Relaxed structures: YbPdPb

In YbPdPb, one Yb atom in 9 was replaced by Y or Zr. All runs used one cell of 27 atoms, in which the atoms and the lattice relaxed.

YbPdPb (P-62m), relaxed in r2SCAN:
{"group": "P-62m", "cell": {"a": 7.85, "c": 3.831}, "sites": [["Pb", "3f", 0, 0.2704, 0], ["Pd", "1b", 0, 0, 0.5], ["Pd", "2c", "1/3", "2/3", 0], ["Yb", "3g", 0, 0.6008, 0.5]]}

YbPdPb (P-62m), relaxed in PBEsol:
{"group": "P-62m", "cell": {"a": 7.773, "c": 3.8}, "sites": [["Pb", "3g", 0, 0.731, 0.5], ["Pd", "1a", 0, 0, 0], ["Pd", "2d", "1/3", "2/3", 0.5], ["Yb", "3f", 0, 0.4012, 0]]}

Y substituting for Yb in YbPdPb (P-62m), 1 in 9, relaxed in r2SCAN:
27
Lattice="3.9305 -6.8078 -3.8243 -7.8504 0.0064 -3.8249 3.9196 6.8019 -3.8249" pbc="T T T"
Pb -1.07 -1.846 -9.559
Pb 2.134 0.003 -9.559
Pb -1.06 1.835 -9.563
Yb 1.567 -2.714 -7.65
Yb -3.132 0.017 -7.652
Pd -0.001 0.002 -7.661
Yb 1.552 2.721 -7.652
Yb -2.347 -4.095 -7.646
Yb 4.72 -0.015 -7.646
Yb -2.359 4.087 -7.644
Pd -3.924 6.796 -7.638
Pd -3.946 -2.264 -5.771
Pd 3.934 2.285 -5.771
Pb 2.877 -4.983 -5.741
Pd 0.016 -4.517 -5.706
Pd 3.904 -2.272 -5.706
Pb -1.071 -1.831 -5.742
Pb -5.729 0.009 -5.734
Pb 2.121 0.011 -5.742
Pb -1.06 1.836 -5.731
Pd -3.925 2.273 -5.734
Pd -0.006 4.535 -5.734
Pb 2.856 4.966 -5.734
Y 1.571 -2.721 -3.831
Yb -3.133 0.003 -3.825
Pd 0.012 -0.021 -3.824
Yb 1.564 2.715 -3.825

Y substituting for Yb in YbPdPb (P-62m), 1 in 9, relaxed in PBEsol:
27
Lattice="3.8917 -6.7406 -3.7918 -7.7747 0.0054 -3.7926 3.8826 6.7358 -3.7926" pbc="T T T"
Pb -1.053 -1.817 -9.477
Pb 2.1 0.003 -9.477
Pb -1.045 1.81 -9.483
Yb -2.316 -4.043 -7.581
Yb 1.56 -2.702 -7.585
Yb -3.119 0.018 -7.588
Pd -0.003 0.005 -7.595
Yb 4.659 -0.016 -7.581
Yb 1.544 2.71 -7.588
Yb -2.329 4.033 -7.579
Pd -3.886 6.731 -7.574
Pb 2.853 -4.942 -5.693
Pd 0.014 -4.474 -5.659
Pd -3.907 -2.243 -5.722
Pd 3.867 -2.25 -5.659
Pb -1.054 -1.805 -5.696
Pb -5.684 0.007 -5.685
Pb 2.09 0.01 -5.696
Pb -1.045 1.809 -5.681
Pd -3.887 2.25 -5.685
Pd 3.895 2.262 -5.722
Pd -0.005 4.491 -5.685
Pb 2.836 4.926 -5.685
Y 1.563 -2.707 -3.799
Yb -3.118 0.001 -3.792
Pd 0.012 -0.021 -3.792
Yb 1.558 2.701 -3.792

Zr substituting for Yb in YbPdPb (P-62m), 1 in 9, relaxed in r2SCAN:
27
Lattice="3.9454 -6.8336 -3.7759 -7.8432 0.0249 -3.7712 3.9001 6.8048 -3.7712" pbc="T T T"
Pb -1.082 1.873 -9.569
Pb -1.082 -1.877 -9.42
Pb 2.167 -0.002 -9.42
Pd -0.01 0.018 -7.61
Yb -3.097 0.099 -7.576
Yb 1.463 2.731 -7.576
Yb -2.346 4.063 -7.564
Yb -2.254 -4.155 -7.528
Yb 1.574 -2.726 -7.505
Yb 4.725 -0.125 -7.528
Pd -3.901 6.757 -7.525
Pd -3.98 -2.267 -5.884
Pd 3.954 2.313 -5.884
Pb -1.071 -1.812 -5.655
Pb -5.697 -0.011 -5.67
Pb 2.105 0.022 -5.655
Pd -3.914 2.289 -5.652
Pd -0.025 4.534 -5.652
Pb 2.858 4.929 -5.67
Pb 2.876 -4.981 -5.561
Pb -1.056 1.829 -5.623
Pd 0.062 -4.469 -5.444
Pd 3.84 -2.289 -5.444
Zr 1.528 -2.646 -3.788
Yb -3.118 0.017 -3.761
Yb 1.544 2.709 -3.761
Pd 0.029 -0.05 -3.729

Zr substituting for Yb in YbPdPb (P-62m), 1 in 9, relaxed in PBEsol:
27
Lattice="3.9071 -6.7672 -3.7421 -7.7719 0.0205 -3.7351 3.8682 6.7409 -3.7351" pbc="T T T"
Pb -1.067 1.848 -9.48
Pb -1.064 -1.852 -9.324
Pb 2.136 -0.005 -9.324
Yb -2.219 -4.114 -7.454
Yb 4.672 -0.135 -7.454
Pd -0.018 0.032 -7.537
Yb -3.088 0.111 -7.51
Yb 1.448 2.73 -7.51
Yb -2.315 4.009 -7.494
Pd -3.863 6.691 -7.451
Yb 1.568 -2.716 -7.431
Pd -3.934 -2.245 -5.846
Pd 3.912 2.284 -5.846
Pb -1.054 -1.788 -5.611
Pb -5.655 -0.017 -5.616
Pb 2.076 0.019 -5.611
Pb -1.041 1.804 -5.567
Pd -3.876 2.262 -5.592
Pd -0.021 4.488 -5.592
Pb 2.842 4.889 -5.616
Pb 2.855 -4.945 -5.515
Pd 0.057 -4.44 -5.383
Pd 3.816 -2.269 -5.383
Zr 1.519 -2.631 -3.757
Yb -3.108 0.009 -3.724
Pd 0.022 -0.039 -3.697
Yb 1.547 2.696 -3.724
